Relaxed structures: Ge6SnSe8

In Ge6SnSe8, every Sn atom was replaced by Hf or Pb. Each began in the structure of Ge6SnSe8, and the atoms and the lattice relaxed within its symmetry.

Ge6HfSe8 (R-3), relaxed in rev-vdW-DF2 (VASP):
{"group": "R-3", "cell": {"a": 9.195, "c": 15.942}, "sites": [["Ge", "18f", 0.0003, 0.7553, 0.6318], ["Hf", "3a", 0, 0, 0], ["Se", "6c", 0, 0, 0.288], ["Se", "18f", 0.0298, 0.7728, 0.0946]]}

Ge6PbSe8 (R-3), relaxed in rev-vdW-DF2 (VASP):
{"group": "R-3", "cell": {"a": 9.658, "c": 14.449}, "sites": [["Ge", "18f", 0.0117, 0.7828, 0.6221], ["Pb", "3a", 0, 0, 0], ["Se", "6c", 0, 0, 0.2784], ["Se", "18f", 0.0253, 0.7316, 0.0961]]}
